Relaxed structures: Ga8Te4Se3S

In Ga8Te4Se3S, one Ga atom in 16 (site 3 of 8) was replaced by Si, Cd or Pb. All runs used one cell of 32 atoms, in which the atoms and the lattice relaxed.

Ga8Te4Se3S (P1), relaxed in HSE06+D3(BJ):
32
Lattice="-1.2796 3.8592 6.5494 1.2813 3.861 -6.5501 -16.476 -1.9337 0.1089" pbc="T T T"
Ga -4.24 3.86 -5.326
Ga -1.878 3.86 -4.824
Se -14.008 1.929 -3.934
Te -6.015 3.859 -3.424
S -9.563 1.928 -3.075
Se -1.14 3.859 -2.492
Ga -4.836 1.93 -2.133
Ga -4.835 5.79 -2.133
Ga -2.455 1.929 -1.687
Ga -2.454 5.789 -1.688
Ga -13.333 1.928 -1.552
Ga -10.935 1.927 -1.179
Se -14.603 -0.001 -0.645
Se -14.603 3.859 -0.645
Te -6.547 1.928 -0.176
Te -6.546 5.789 -0.177
Te -9.887 -0.002 0.257
Te -9.886 3.858 0.257
Te -1.654 1.928 0.813
Te -1.653 5.788 0.813
Ga -5.521 3.859 1.224
Ga -3.159 3.859 1.726
Ga -13.982 -0.003 1.764
Ga -13.981 3.857 1.763
Ga -11.597 -0.004 2.28
Ga -11.597 3.857 2.28
Se -15.289 1.928 2.616
Te -7.296 3.859 3.126
S -10.844 1.927 3.475
Se -2.421 3.858 4.058
Ga -14.613 1.927 4.998
Ga -12.215 1.927 5.371

Si substituting for Ga (site 3 of 8) in Ga8Te4Se3S (P1), 1 in 16, spin-polarized, relaxed in rVV10:
32
Lattice="-1.332 4.0154 6.756 1.3272 4.0308 -6.7661 -16.8124 -2.0017 0.1721" pbc="T T T"
Ga -4.298 4.023 -5.473
Ga -1.884 4.024 -4.959
Se -14.222 2.122 -4.076
Te -6.109 4.03 -3.502
S -9.838 2.061 -3.191
Se -1.146 4.021 -2.551
Ga -4.93 2.017 -2.182
Ga -4.919 6.035 -2.173
Ga -2.497 2.017 -1.723
Ga -2.475 6.038 -1.715
Ga -13.598 2.101 -1.519
Ga -11.137 2.06 -1.181
Se -15.007 4.029 -0.673
Se -14.861 0.019 -0.499
Te -6.67 6.036 -0.151
Te -6.657 2.003 -0.142
Te -10.15 0.015 0.283
Te -10.034 4.032 0.291
Te -1.703 2.011 0.859
Te -1.675 6.034 0.876
Ga -5.634 4.024 1.283
Ga -14.29 4.027 1.793
Ga -3.218 4.024 1.8
Si -14.342 0.01 1.872
Ga -11.848 4.028 2.34
Ga -11.897 0.008 2.369
Se -15.559 1.917 2.68
Te -7.436 4.012 3.264
S -11.161 1.986 3.568
Se -2.478 4.029 4.209
Ga -14.932 1.941 5.24
Ga -12.468 1.977 5.579

Cd substituting for Ga (site 3 of 8) in Ga8Te4Se3S (P1), 1 in 16, spin-polarized, relaxed in rVV10:
32
Lattice="-1.2812 4.0232 6.8264 1.2613 4.0256 -6.8317 -16.5787 -1.9711 0.0728" pbc="T T T"
Ga -4.286 4.035 -5.58
Ga -1.863 4.037 -5.081
Ga -10.375 4.06 -4.444
Se -14.212 1.929 -4.049
Te -6.065 4.029 -3.572
S -9.573 1.999 -3.212
Se -1.163 4.044 -2.66
Ga -4.908 2.017 -2.232
Ga -4.924 6.05 -2.234
Ga -2.462 2.023 -1.79
Ga -2.478 6.053 -1.793
Ga -13.468 1.981 -1.66
Ga -10.987 2.005 -1.276
Se -14.772 0.022 -0.797
Se -14.646 4.047 -0.652
Te -6.604 2.022 -0.162
Te -6.621 6.047 -0.167
Te -9.897 0.032 0.216
Te -10.007 4.055 0.196
Te -1.624 2.03 0.788
Te -1.631 6.055 0.78
Ga -5.56 4.039 1.25
Ga -3.134 4.04 1.746
Cd -14.166 0.03 1.81
Ga -14.128 4.051 1.884
Ga -11.664 4.056 2.397
Se -15.487 2.146 2.783
Te -7.346 4.03 3.251
S -10.842 2.094 3.619
Se -2.43 4.038 4.166
Ga -14.737 2.095 5.17
Ga -12.258 2.079 5.554

Cd substituting for Ga (site 3 of 8) in Ga8Te4Se3S (P1), 1 in 16, spin-polarized, relaxed in HSE06+D3(BJ):
32
Lattice="-1.2877 3.894 6.6069 1.2956 3.894 -6.6053 -16.2142 -1.9633 0.1875" pbc="T T T"
Ga -4.153 3.886 -5.375
Ga -1.79 3.886 -4.87
Ga -10.02 3.877 -4.178
Se -13.851 1.843 -3.861
Te -5.899 3.889 -3.438
S -9.302 1.896 -2.988
Se -1.106 3.89 -2.518
Ga -4.768 1.937 -2.128
Ga -4.774 5.843 -2.128
Ga -2.381 1.938 -1.688
Ga -2.388 5.838 -1.69
Ga -13.161 1.885 -1.534
Ga -10.745 1.91 -1.139
Se -14.443 -0.006 -0.705
Se -14.296 3.888 -0.555
Te -6.471 1.945 -0.157
Te -6.478 5.836 -0.158
Te -9.676 -0.009 0.314
Te -9.773 3.884 0.308
Te -1.595 1.94 0.825
Te -1.589 5.832 0.817
Ga -5.447 3.893 1.236
Ga -3.082 3.891 1.738
Cd -13.795 -0.017 1.82
Ga -13.807 3.884 1.905
Ga -11.402 3.881 2.419
Se -15.133 2.026 2.744
Te -7.207 3.893 3.161
S -10.599 1.967 3.614
Se -2.389 3.883 4.088
Ga -14.452 1.994 5.074
Ga -12.034 1.967 5.468

Pb substituting for Ga (site 3 of 8) in Ga8Te4Se3S (P1), 1 in 16, spin-polarized, relaxed in rVV10:
32
Lattice="-1.3155 4.0293 6.8473 1.3104 4.0417 -6.8556 -16.8535 -2.0073 0.1236" pbc="T T T"
Ga -4.334 4.052 -5.584
Ga -1.916 4.049 -5.069
Ga -10.127 4.051 -4.315
Se -14.461 1.895 -4.043
Te -6.124 4.041 -3.572
S -9.749 1.941 -3.115
Se -1.205 4.056 -2.643
Ga -4.963 2.023 -2.222
Ga -4.974 6.069 -2.235
Ga -2.518 2.03 -1.782
Ga -2.536 6.065 -1.795
Ga -13.677 1.992 -1.648
Ga -11.224 2.012 -1.205
Se -15.068 0.003 -0.92
Se -14.9 4.026 -0.648
Te -6.678 2.035 -0.159
Te -6.675 6.054 -0.163
Te -10.032 0.007 0.181
Te -10.193 4.04 0.263
Te -1.708 2.024 0.819
Te -1.724 6.065 0.799
Ga -5.635 4.042 1.279
Pb -14.229 -0.005 1.795
Ga -3.218 4.041 1.784
Ga -14.347 4.029 1.886
Ga -11.888 4.037 2.433
Se -15.778 2.135 2.8
Te -7.442 4.042 3.272
S -11.054 2.112 3.74
Se -2.515 4.036 4.211
Ga -14.997 2.032 5.199
Ga -12.539 2.029 5.646

Pb substituting for Ga (site 3 of 8) in Ga8Te4Se3S (P1), 1 in 16, spin-polarized, relaxed in HSE06+D3(BJ):
32
Lattice="-1.2619 3.8956 6.6159 1.266 3.8948 -6.6147 -16.4645 -1.9562 0.0714" pbc="T T T"
Ga -4.255 3.892 -5.407
Ga -1.89 3.891 -4.906
Ga -10.026 3.889 -4.091
Se -14.124 1.832 -3.975
Te -6 3.892 -3.462
S -9.465 1.816 -2.985
Se -1.184 3.9 -2.558
Ga -4.852 1.936 -2.163
Ga -4.866 5.852 -2.163
Ga -13.34 1.917 -1.656
Ga -2.464 1.942 -1.734
Ga -2.484 5.844 -1.735
Ga -10.946 1.899 -1.164
Se -14.758 -0.004 -1.08
Se -14.523 3.894 -0.652
Te -6.541 1.953 -0.178
Te -6.547 5.833 -0.172
Te -9.952 3.889 0.248
Te -9.831 -0.006 0.269
Te -1.658 1.94 0.779
Te -1.663 5.843 0.771
Ga -5.501 3.893 1.219
Pb -13.912 -0.016 1.587
Ga -3.138 3.894 1.715
Ga -13.973 3.889 1.8
Ga -11.574 3.889 2.364
Se -15.379 2.042 2.635
Te -7.275 3.898 3.135
S -10.729 2.066 3.632
Se -2.435 3.885 4.064
Ga -14.603 1.971 4.958
Ga -12.211 1.984 5.453
